Relaxed structures: Co2NiSi6

One point defect at a time was put into Co2NiSi6: Ni-on-Si antisite (next to 1 Co and 3 Ni); Si-on-Co antisite. The perfect cell has 36 atoms. Its lattice was held, and the atoms relaxed.

Co2NiSi6 (P-3m1), relaxed in PBEsol (VASP):
{"group": "P-3m1", "cell": {"a": 3.759, "c": 9.266}, "sites": [["Co", "2d", "1/3", "2/3", 0.3324], ["Ni", "1a", 0, 0, 0], ["Si", "2c", 0, 0, 0.2546], ["Si", "2d", "1/3", "2/3", 0.0878], ["Si", "2d", "1/3", "2/3", 0.5811]]}

A neutral Ni-on-Si antisite (next to 1 Co and 3 Ni) in Co2NiSi6 (P-3m1), 36-atom cell, relaxed in PBEsol (VASP):
{"group": "P3m1", "cell": {"a": 7.517, "c": 9.266}, "sites": [["Co", "1a", 0, 0, 0.3399], ["Co", "1c", "2/3", "1/3", 0.6647], ["Co", "3d", 0.0006, 0.5003, 0.3309], ["Co", "3d", 0.1669, 0.3338, 0.6702], ["Ni", "1a", 0, 0, 0.0852], ["Ni", "1b", "1/3", "2/3", 0.0014], ["Ni", "3d", 0.3434, 0.1717, 0.997], ["Si", "1a", 0, 0, 0.5828], ["Si", "1b", "1/3", "2/3", 0.2551], ["Si", "1b", "1/3", "2/3", 0.7504], ["Si", "1c", "2/3", "1/3", 0.4156], ["Si", "1c", "2/3", "1/3", 0.9089], ["Si", "3d", 0.0011, 0.5006, 0.0871], ["Si", "3d", 0.0012, 0.5006, 0.5806], ["Si", "3d", 0.1625, 0.325, 0.9177], ["Si", "3d", 0.1671, 0.3343, 0.4214], ["Si", "3d", 0.3247, 0.1624, 0.2498], ["Si", "3d", 0.3343, 0.1671, 0.7439]]}

A neutral Si-on-Co antisite in Co2NiSi6 (P-3m1), 36-atom cell, relaxed in PBEsol (VASP):
{"group": "P3m1", "cell": {"a": 7.517, "c": 9.266}, "sites": [["Co", "1b", "1/3", "2/3", 0.3284], ["Co", "3d", 0.3324, 0.1662, 0.3338], ["Co", "3d", 0.5001, 0.0002, 0.668], ["Ni", "1c", "2/3", "1/3", 0.0039], ["Ni", "3d", 0.1662, 0.3323, 0.9993], ["Si", "1a", 0, 0, 0.4024], ["Si", "1a", 0, 0, 0.6652], ["Si", "1a", 0, 0, 0.9251], ["Si", "1b", "1/3", "2/3", 0.085], ["Si", "1b", "1/3", "2/3", 0.5759], ["Si", "1c", "2/3", "1/3", 0.2574], ["Si", "1c", "2/3", "1/3", 0.7517], ["Si", "3d", 0.0033, 0.5016, 0.4146], ["Si", "3d", 0.1674, 0.3348, 0.2534], ["Si", "3d", 0.1756, 0.3513, 0.7499], ["Si", "3d", 0.3349, 0.1675, 0.0899], ["Si", "3d", 0.3536, 0.1768, 0.5767], ["Si", "3d", 0.5016, 0.0032, 0.9162]]}
